Relaxed structures: SiS2

Biaxial strain was applied to SiS2 in the (0001) plane. Positive strain is tensile. The atoms and the rest of the lattice relaxed, so that the only stress is the imposed one.

SiS2 (P-3m1), relaxed in BEEF-vdW (VASP):
{"group": "P-3m1", "cell": {"a": 3.3, "c": 6.242}, "sites": [["S", "2d", "1/3", "2/3", 0.2113], ["Si", "1a", 0, 0, 0]]}

SiS2 (P-3m1), -1.5% biaxial strain in the (0001) plane, relaxed in HSE06+D3 (VASP):
{"group": "P-3m1", "cell": {"a": 3.208, "c": 5.995}, "sites": [["S", "2d", "1/3", "2/3", 0.2192], ["Si", "1a", 0, 0, 0]]}

SiS2 (P-3m1), -1.5% biaxial strain in the (0001) plane, relaxed in rVV10 (our DFT code):
{"group": "P-3m1", "cell": {"a": 3.277, "c": 5.884}, "sites": [["S", "2d", "1/3", "2/3", 0.2277], ["Si", "1a", 0, 0, 0]]}

SiS2 (P-3m1), -1.5% biaxial strain in the (0001) plane, relaxed in r2SCAN+D3(BJ) (our DFT code):
{"group": "P-3m1", "cell": {"a": 3.225, "c": 5.882}, "sites": [["S", "2d", "1/3", "2/3", 0.2247], ["Si", "1a", 0, 0, 0]]}

SiS2 (P-3m1), -1.5% biaxial strain in the (0001) plane, relaxed in BEEF-vdW (VASP):
{"group": "P-3m1", "cell": {"a": 3.25, "c": 6.271}, "sites": [["S", "2d", "1/3", "2/3", 0.212], ["Si", "1a", 0, 0, 0]]}

SiS2 (P-3m1), -1.5% biaxial strain in the (0001) plane, relaxed in LDA (ABINIT):
{"group": "P-3m1", "cell": {"a": 3.197, "c": 5.785}, "sites": [["S", "2d", "1/3", "2/3", 0.2293], ["Si", "1a", 0, 0, 0]]}

SiS2 (P-3m1), +1.5% biaxial strain in the (0001) plane, relaxed in HSE06+D3 (VASP):
{"group": "P-3m1", "cell": {"a": 3.306, "c": 5.937}, "sites": [["S", "2d", "1/3", "2/3", 0.2174], ["Si", "1a", 0, 0, 0]]}

SiS2 (P-3m1), +1.5% biaxial strain in the (0001) plane, relaxed in rVV10 (our DFT code):
{"group": "P-3m1", "cell": {"a": 3.376, "c": 5.793}, "sites": [["S", "2d", "1/3", "2/3", 0.2278], ["Si", "1a", 0, 0, 0]]}

SiS2 (P-3m1), +1.5% biaxial strain in the (0001) plane, relaxed in r2SCAN+D3(BJ) (our DFT code):
{"group": "P-3m1", "cell": {"a": 3.324, "c": 5.815}, "sites": [["S", "2d", "1/3", "2/3", 0.2236], ["Si", "1a", 0, 0, 0]]}

SiS2 (P-3m1), +1.5% biaxial strain in the (0001) plane, relaxed in BEEF-vdW (VASP):
{"group": "P-3m1", "cell": {"a": 3.349, "c": 6.21}, "sites": [["S", "2d", "1/3", "2/3", 0.2107], ["Si", "1a", 0, 0, 0]]}

SiS2 (P-3m1), +1.5% biaxial strain in the (0001) plane, relaxed in LDA (ABINIT):
{"group": "P-3m1", "cell": {"a": 3.295, "c": 5.689}, "sites": [["S", "2d", "1/3", "2/3", 0.2292], ["Si", "1a", 0, 0, 0]]}

SiS2 (P-3m1), +3% biaxial strain in the (0001) plane, relaxed in HSE06+D3 (VASP):
{"group": "P-3m1", "cell": {"a": 3.355, "c": 5.894}, "sites": [["S", "2d", "1/3", "2/3", 0.217], ["Si", "1a", 0, 0, 0]]}

SiS2 (P-3m1), +3% biaxial strain in the (0001) plane, relaxed in rVV10 (our DFT code):
{"group": "P-3m1", "cell": {"a": 3.426, "c": 5.741}, "sites": [["S", "2d", "1/3", "2/3", 0.2281], ["Si", "1a", 0, 0, 0]]}

SiS2 (P-3m1), +3% biaxial strain in the (0001) plane, relaxed in r2SCAN+D3(BJ) (our DFT code):
{"group": "P-3m1", "cell": {"a": 3.373, "c": 5.775}, "sites": [["S", "2d", "1/3", "2/3", 0.2232], ["Si", "1a", 0, 0, 0]]}

SiS2 (P-3m1), +3% biaxial strain in the (0001) plane, relaxed in BEEF-vdW (VASP):
{"group": "P-3m1", "cell": {"a": 3.398, "c": 6.174}, "sites": [["S", "2d", "1/3", "2/3", 0.2102], ["Si", "1a", 0, 0, 0]]}

SiS2 (P-3m1), +3% biaxial strain in the (0001) plane, relaxed in LDA (ABINIT):
{"group": "P-3m1", "cell": {"a": 3.343, "c": 5.631}, "sites": [["S", "2d", "1/3", "2/3", 0.2294], ["Si", "1a", 0, 0, 0]]}

SiS2 (P-3m1), +3% biaxial strain in the (0001) plane, other dimensions held, relaxed in HSE06+D3 (VASP):
{"group": "P-3m1", "cell": {"a": 3.355, "c": 5.968}, "sites": [["S", "2d", "1/3", "2/3", 0.2144], ["Si", "1a", 0, 0, 0]]}

SiS2 (P-3m1), +3% biaxial strain in the (0001) plane, other dimensions held, relaxed in rVV10 (our DFT code):
{"group": "P-3m1", "cell": {"a": 3.426, "c": 5.841}, "sites": [["S", "2d", "1/3", "2/3", 0.2246], ["Si", "1a", 0, 0, 0]]}

SiS2 (P-3m1), +3% biaxial strain in the (0001) plane, other dimensions held, relaxed in r2SCAN+D3(BJ) (our DFT code):
{"group": "P-3m1", "cell": {"a": 3.373, "c": 5.85}, "sites": [["S", "2d", "1/3", "2/3", 0.2206], ["Si", "1a", 0, 0, 0]]}

SiS2 (P-3m1), +3% biaxial strain in the (0001) plane, other dimensions held, relaxed in BEEF-vdW (VASP):
{"group": "P-3m1", "cell": {"a": 3.398, "c": 6.242}, "sites": [["S", "2d", "1/3", "2/3", 0.2081], ["Si", "1a", 0, 0, 0]]}

SiS2 (P-3m1), +3% biaxial strain in the (0001) plane, other dimensions held, relaxed in LDA (ABINIT):
{"group": "P-3m1", "cell": {"a": 3.343, "c": 5.74}, "sites": [["S", "2d", "1/3", "2/3", 0.2253], ["Si", "1a", 0, 0, 0]]}
